Relaxed structures: LaNi2Si

In LaNi2Si, every Ni atom was replaced by Fe, Co or Cu. Each began in the structure of LaNi2Si, and the atoms and the lattice relaxed within its symmetry.

LaNi2Si (R-3m), relaxed in rVV10 (VASP):
{"group": "R-3m", "cell": {"a": 4.044, "c": 15.158}, "sites": [["La", "3a", 0, 0, 0], ["Ni", "6c", 0, 0, 0.1989], ["Si", "3b", 0, 0, 0.5]]}

LaNi2Si (R-3m), relaxed in HISS (our DFT code):
{"group": "R-3m", "cell": {"a": 4.01, "c": 14.804}, "sites": [["La", "3a", 0, 0, 0], ["Ni", "6c", 0, 0, 0.1967], ["Si", "3b", 0, 0, 0.5]]}

LaNi2Si (R-3m), relaxed in HSE06 (our DFT code):
{"group": "R-3m", "cell": {"a": 4.011, "c": 14.877}, "sites": [["La", "3a", 0, 0, 0], ["Ni", "6c", 0, 0, 0.1973], ["Si", "3b", 0, 0, 0.5]]}

LaFe2Si (R-3m), spin-polarized, relaxed in rVV10 (VASP):
{"group": "R-3m", "cell": {"a": 4.104, "c": 15.422}, "sites": [["Fe", "6c", 0, 0, 0.1843], ["La", "3a", 0, 0, 0], ["Si", "3b", 0, 0, 0.5]]}

LaFe2Si (R-3m), spin-polarized, relaxed in HISS (our DFT code) (doubtful):
{"group": "R-3m", "cell": {"a": 4.221, "c": 15.732}, "sites": [["Fe", "6c", 0, 0, 0.1896], ["La", "3a", 0, 0, 0], ["Si", "3b", 0, 0, 0.5]]}

LaFe2Si (R-3m), spin-polarized, relaxed in HSE06 (our DFT code) (doubtful):
{"group": "R-3m", "cell": {"a": 4.201, "c": 15.65}, "sites": [["Fe", "6c", 0, 0, 0.1885], ["La", "3a", 0, 0, 0], ["Si", "3b", 0, 0, 0.5]]}

LaCo2Si (R-3m), relaxed in r2SCAN (our DFT code):
{"group": "R-3m", "cell": {"a": 3.996, "c": 14.946}, "sites": [["Co", "6c", 0, 0, 0.1906], ["La", "3a", 0, 0, 0], ["Si", "3b", 0, 0, 0.5]]}

LaCo2Si (R-3m), relaxed in rVV10 (VASP):
{"group": "R-3m", "cell": {"a": 4.027, "c": 15.096}, "sites": [["Co", "6c", 0, 0, 0.1939], ["La", "3a", 0, 0, 0], ["Si", "3b", 0, 0, 0.5]]}

LaCo2Si (R-3m), relaxed in HISS (our DFT code):
{"group": "R-3m", "cell": {"a": 4.008, "c": 14.359}, "sites": [["Co", "6c", 0, 0, 0.1924], ["La", "3a", 0, 0, 0], ["Si", "3b", 0, 0, 0.5]]}

LaCo2Si (R-3m), relaxed in HSE06 (our DFT code):
{"group": "R-3m", "cell": {"a": 4.008, "c": 14.519}, "sites": [["Co", "6c", 0, 0, 0.1924], ["La", "3a", 0, 0, 0], ["Si", "3b", 0, 0, 0.5]]}

LaCu2Si (R-3m), relaxed in r2SCAN (our DFT code):
{"group": "R-3m", "cell": {"a": 4.091, "c": 15.341}, "sites": [["Cu", "6c", 0, 0, 0.1984], ["La", "3a", 0, 0, 0], ["Si", "3b", 0, 0, 0.5]]}

LaCu2Si (R-3m), relaxed in HISS (our DFT code):
{"group": "R-3m", "cell": {"a": 4.126, "c": 15.245}, "sites": [["Cu", "6c", 0, 0, 0.1984], ["La", "3a", 0, 0, 0], ["Si", "3b", 0, 0, 0.5]]}

LaCu2Si (R-3m), relaxed in HSE06 (our DFT code):
{"group": "R-3m", "cell": {"a": 4.13, "c": 15.237}, "sites": [["Cu", "6c", 0, 0, 0.1992], ["La", "3a", 0, 0, 0], ["Si", "3b", 0, 0, 0.5]]}

LaCu2Si (R-3m), held on the lattice of LaNi2Si, relaxed in r2SCAN (our DFT code):
{"group": "R-3m", "cell": {"a": 3.984, "c": 15.154}, "sites": [["Cu", "6c", 0, 0, 0.2006], ["La", "3a", 0, 0, 0], ["Si", "3b", 0, 0, 0.5]]}

LaCu2Si (R-3m), held on the lattice of LaNi2Si, relaxed in PBEsol (our DFT code):
{"group": "R-3m", "cell": {"a": 3.972, "c": 14.874}, "sites": [["Cu", "6c", 0, 0, 0.2018], ["La", "3a", 0, 0, 0], ["Si", "3b", 0, 0, 0.5]]}

LaCu2Si (R-3m), held on the lattice of LaNi2Si, relaxed in rVV10 (VASP):
{"group": "R-3m", "cell": {"a": 4.044, "c": 15.158}, "sites": [["Cu", "6c", 0, 0, 0.2029], ["La", "3a", 0, 0, 0], ["Si", "3b", 0, 0, 0.5]]}

LaCu2Si (R-3m), held on the lattice of LaNi2Si, relaxed in HISS (our DFT code):
{"group": "R-3m", "cell": {"a": 4.01, "c": 14.802}, "sites": [["Cu", "6c", 0, 0, 0.2011], ["La", "3a", 0, 0, 0], ["Si", "3b", 0, 0, 0.5]]}

LaCu2Si (R-3m), held on the lattice of LaNi2Si, relaxed in HSE06 (our DFT code):
{"group": "R-3m", "cell": {"a": 4.011, "c": 14.878}, "sites": [["Cu", "6c", 0, 0, 0.2018], ["La", "3a", 0, 0, 0], ["Si", "3b", 0, 0, 0.5]]}
